Orthorhombic SnGeS3Se from first principles

This crystal was built from SnPtS3Se (Ima2; itself made from SnS2 by substitution) by replacing Pt by Ge.

How was it computed?
r2SCAN: meta-GGA DFT (VASP), gave the structure
PBEsol: plane-wave DFT (GPAW), relaxed for itself
SevenNet-0: machine-learned potential, relaxed for itself

Computing times, on virtual CPUs of a shared server
Method | k-points | One run
r2SCAN (VASP) | 6×6×6 | not given
r2SCAN (GPAW) | 6×6×6 | 12 min on 8 CPUs
PBEsol (GPAW) | 6×6×6 | 4.1 min on 8 CPUs
SevenNet-0 | n/a | under 1 s on 1 CPU
One run is the wall time to compute the 12-atom cell from scratch, at fixed geometry with those k-points, plus any analysis of its bands, orbitals and charges, which differs between methods.

The formation energy's elemental references include the S8 molecule.

Where are the atoms?
The crystal is orthorhombic (Ima2). Its primitive cell in extended XYZ format, in Å:
12
Lattice="-3.7707 -5.1047 -3.5248 3.7707 5.1047 -3.5248 3.7707 -5.1047 3.5248" pbc="T T T"
S 1.885 -4.983 0.033
S 0.19 -2.539 -1.746
S 3.581 -2.539 -1.746
S 1.885 -0.122 -3.492
S -0.19 -7.67 -1.746
S 0.19 -2.566 -5.271
Se 5.656 -0.01 -0.095
Se 1.885 0.01 -0.095
Sn 0 0 -5.252
Sn 0 -5.105 -1.728
Ge 1.885 -2.551 -0.004
Ge 1.885 -2.554 -3.529

What does the calculation predict?
Property | Method and value
Band gap (eV) | r2SCAN gives 0.38, PBEsol gives 0.00
Formation energy (eV/atom) | r2SCAN gives −0.327, PBEsol gives −0.320, SevenNet-0 gives −0.296
Volume per atom (Å³) | r2SCAN gives 22.62, PBEsol gives 22.02, SevenNet-0 gives 23.45
Bulk modulus (GPa) | SevenNet-0 gives 34
Harmonic-mean electron mass (m_e) | r2SCAN gives 0.405

In r2SCAN the gap is indirect; the valence edge is mainly S p and Se p; the conduction edge is mainly Ge s and S p.

What is known of its stability?
At 0 K, SevenNet-0 finds no imaginary vibration at the zone centre.